Relaxed structures: Si6CGe5

In Si6CGe5, one Ge atom in 15 (site 1 of 5) was replaced by As or Sb. All runs used one cell of 36 atoms, in which the atoms and the lattice relaxed.

Si6CGe5 (P3m1), relaxed in PBE (Quantum ESPRESSO):
{"group": "P3m1", "cell": {"a": 3.835, "c": 18.825}, "sites": [["C", "1c", "2/3", "1/3", 0.2873], ["Ge", "1a", 0, 0, 0.1391], ["Ge", "1a", 0, 0, 0.6179], ["Ge", "1b", "1/3", "2/3", 0.4443], ["Ge", "1b", "1/3", "2/3", 0.9655], ["Ge", "1c", "2/3", "1/3", 0.7917], ["Si", "1a", 0, 0, 0.0113], ["Si", "1a", 0, 0, 0.4896], ["Si", "1b", "1/3", "2/3", 0.3164], ["Si", "1b", "1/3", "2/3", 0.8373], ["Si", "1c", "2/3", "1/3", 0.1862], ["Si", "1c", "2/3", "1/3", 0.6634]]}

As substituting for Ge (site 1 of 5) in Si6CGe5 (P3m1), 1 in 15, relaxed in PBE (Quantum ESPRESSO):
{"group": "P31m", "cell": {"a": 6.652, "c": 18.78}, "sites": [["As", "1a", 0, 0, 0.0339], ["C", "3c", 0, 0.3381, 0.7115], ["Ge", "1a", 0, 0, 0.5566], ["Ge", "2b", "1/3", "2/3", 0.0354], ["Ge", "2b", "1/3", "2/3", 0.5567], ["Ge", "3c", 0, 0.3348, 0.2089], ["Ge", "3c", 0, 0.6663, 0.3829], ["Ge", "3c", 0, 0.6685, 0.8583], ["Si", "1a", 0, 0, 0.1647], ["Si", "1a", 0, 0, 0.6854], ["Si", "2b", "1/3", "2/3", 0.1634], ["Si", "2b", "1/3", "2/3", 0.6851], ["Si", "3c", 0, 0.3325, 0.3377], ["Si", "3c", 0, 0.3344, 0.8125], ["Si", "3c", 0, 0.6631, 0.986], ["Si", "3c", 0, 0.6664, 0.5117]]}

Sb substituting for Ge (site 1 of 5) in Si6CGe5 (P3m1), 1 in 15, relaxed in PBE (Quantum ESPRESSO):
{"group": "P31m", "cell": {"a": 6.685, "c": 18.873}, "sites": [["C", "3c", 0, 0.3291, 0.7104], ["Ge", "1a", 0, 0, 0.5567], ["Ge", "2b", "1/3", "2/3", 0.0354], ["Ge", "2b", "1/3", "2/3", 0.5566], ["Ge", "3c", 0, 0.3381, 0.2111], ["Ge", "3c", 0, 0.666, 0.8559], ["Ge", "3c", 0, 0.6673, 0.384], ["Sb", "1a", 0, 0, 0.0343], ["Si", "1a", 0, 0, 0.172], ["Si", "1a", 0, 0, 0.6845], ["Si", "2b", "1/3", "2/3", 0.1639], ["Si", "2b", "1/3", "2/3", 0.6846], ["Si", "3c", 0, 0.333, 0.8109], ["Si", "3c", 0, 0.3344, 0.3394], ["Si", "3c", 0, 0.6452, 0.9831], ["Si", "3c", 0, 0.667, 0.5123]]}
